Relaxed structures: SnSb2Te4

In SnSb2Te4, every Sb atom was replaced by Sc, As, In or Bi. Each began in the structure of SnSb2Te4, and the atoms and the lattice relaxed within its symmetry.

SnSb2Te4 (I-4m2), unstable to distortion according to a learned potential, relaxed in r2SCAN (VASP):
{"group": "I-4m2", "cell": {"a": 6.182, "c": 12.331}, "sites": [["Sb", "2b", 0, 0, 0.5], ["Sb", "2d", 0, 0.5, 0.75], ["Sn", "2a", 0, 0, 0], ["Te", "4e", 0, 0, 0.2526], ["Te", "4f", 0, 0.5, 0.501]]}

SnSc2Te4 (I-4m2), relaxed in PBEsol (VASP):
{"group": "I-4m2", "cell": {"a": 5.959, "c": 11.82}, "sites": [["Sc", "2b", 0, 0, 0.5], ["Sc", "2d", 0, 0.5, 0.75], ["Sn", "2a", 0, 0, 0], ["Te", "4e", 0, 0, 0.2603], ["Te", "4f", 0, 0.5, 0.504]]}

SnAs2Te4 (I-4m2), unstable to distortion according to a learned potential, relaxed in PBEsol (VASP):
{"group": "I-4m2", "cell": {"a": 5.892, "c": 11.746}, "sites": [["As", "2b", 0, 0, 0.5], ["As", "2d", 0, 0.5, 0.75], ["Sn", "2a", 0, 0, 0], ["Te", "4e", 0, 0, 0.2572], ["Te", "4f", 0, 0.5, 0.5046]]}

SnIn2Te4 (I-4m2), unstable to distortion according to a learned potential, relaxed in PBEsol (VASP):
{"group": "I-4m2", "cell": {"a": 6.079, "c": 11.805}, "sites": [["In", "2b", 0, 0, 0.5], ["In", "2d", 0, 0.5, 0.75], ["Sn", "2a", 0, 0, 0], ["Te", "4e", 0, 0, 0.2526], ["Te", "4f", 0, 0.5, 0.0008]]}

SnBi2Te4 (I-4m2), unstable to distortion according to a learned potential, relaxed in r2SCAN (VASP):
{"group": "I-4m2", "cell": {"a": 6.295, "c": 12.516}, "sites": [["Bi", "2b", 0, 0, 0.5], ["Bi", "2d", 0, 0.5, 0.75], ["Sn", "2a", 0, 0, 0], ["Te", "4e", 0, 0, 0.25], ["Te", "4f", 0, 0.5, 0.0013]]}

SnAs2Te4 (I-4m2), held on the lattice of SnSb2Te4, relaxed in r2SCAN (VASP):
{"group": "I-4m2", "cell": {"a": 6.195, "c": 12.311}, "sites": [["As", "2b", 0, 0, 0.5], ["As", "2d", 0, 0.5, 0.75], ["Sn", "2a", 0, 0, 0], ["Te", "4e", 0, 0, 0.2587], ["Te", "4f", 0, 0.5, 0.5133]]}

SnAs2Te4 (I-4m2), held on the lattice of SnSb2Te4, relaxed in PBEsol (VASP):
{"group": "I-4m2", "cell": {"a": 6.131, "c": 12.138}, "sites": [["As", "2b", 0, 0, 0.5], ["As", "2d", 0, 0.5, 0.75], ["Sn", "2a", 0, 0, 0], ["Te", "4e", 0, 0, 0.2591], ["Te", "4f", 0, 0.5, 0.5117]]}
